Relaxed structures: SnO2

In SnO2, one Sn atom in 8 was replaced by Ga, In or Sb. All runs used one cell of 24 atoms, in which the atoms and the lattice relaxed.

Ga substituting for Sn in SnO2 (Pbcn), 1 in 8, spin-polarized, relaxed in PBE:
24
Lattice="-4.7648 0 -5.3181 4.6903 0 -5.251 4.7275 -5.8372 0.0336" pbc="T T T"
Sn 2.305 -3.847 -9.287
Sn -0.065 -0.95 -9.248
O 5.757 -5.219 -8.297
O 1.165 -2.326 -8.32
O 3.4 -3.543 -7.522
O -1.167 -0.665 -7.5
Sn 4.629 -4.912 -6.58
Sn 2.317 -1.98 -6.589
O 5.995 -3.549 -5.76
O 1.234 -3.543 -5.656
O -3.654 -0.665 -5.745
O 1.061 -0.627 -5.696
O 3.47 -2.326 -4.858
O -1.364 -2.243 -4.916
O 3.609 -5.185 -4.804
O 8.333 -5.219 -4.814
Sn -0.028 -0.991 -3.963
Sn 2.329 -3.847 -3.89
O 5.79 -5.185 -3.056
O 1.308 -2.243 -3.011
O -1.116 -0.627 -2.231
O 3.404 -3.549 -2.099
Sn 4.77 -4.912 -1.28
Ga 2.354 -1.891 -1.304

In substituting for Sn in SnO2 (Pbcn), 1 in 8, spin-polarized, relaxed in PBE:
24
Lattice="-4.78 0 -5.3366 4.7972 0 -5.3524 4.7886 -5.875 -0.0079" pbc="T T T"
Sn 2.395 -3.903 -9.355
Sn 0.015 -0.925 -9.353
O 5.933 -5.223 -8.444
O 1.305 -2.294 -8.448
O 3.495 -3.576 -7.581
O -1.048 -0.574 -7.634
Sn 4.813 -4.92 -6.693
Sn 2.405 -1.978 -6.685
O 1.315 -3.576 -5.788
O 1.099 -0.659 -5.779
O 6.056 -3.604 -5.749
O -3.719 -0.574 -5.719
O 3.692 -5.263 -4.936
O 8.454 -5.223 -4.941
O -1.273 -2.33 -4.855
O 3.505 -2.294 -4.921
Sn 2.415 -3.903 -4.014
Sn 0.006 -0.977 -4.008
O 1.286 -2.33 -3.162
O 5.898 -5.263 -3.097
O 3.534 -3.604 -2.284
O -1.087 -0.659 -2.238
Sn 4.777 -4.92 -1.339
In 2.396 -1.928 -1.34

Sb substituting for Sn in SnO2 (Pbcn), 1 in 8, relaxed in PBE:
24
Lattice="-4.8254 0 -5.3514 4.8016 0 -5.3299 4.8135 -5.8569 0.0107" pbc="T T T"
Sn 2.396 -3.902 -9.323
Sn -0.021 -0.983 -9.346
O 5.886 -5.233 -8.424
O 1.291 -2.3 -8.431
O 3.505 -3.553 -7.586
O -1.149 -0.665 -7.569
Sn 4.797 -4.889 -6.667
Sn 2.392 -1.957 -6.67
O 1.279 -3.553 -5.755
O 6.126 -3.54 -5.761
O -3.694 -0.665 -5.793
O 1.09 -0.619 -5.76
O -1.324 -2.286 -4.96
O 3.704 -5.217 -4.912
O 8.525 -5.233 -4.896
O 3.493 -2.3 -4.91
Sn 2.387 -3.902 -4.017
Sn -0.009 -0.94 -4.006
O 5.906 -5.217 -3.078
O 1.307 -2.286 -3.051
O -1.108 -0.619 -2.251
O 3.483 -3.54 -2.228
Sn 4.812 -4.889 -1.322
Sb 2.404 -1.992 -1.33
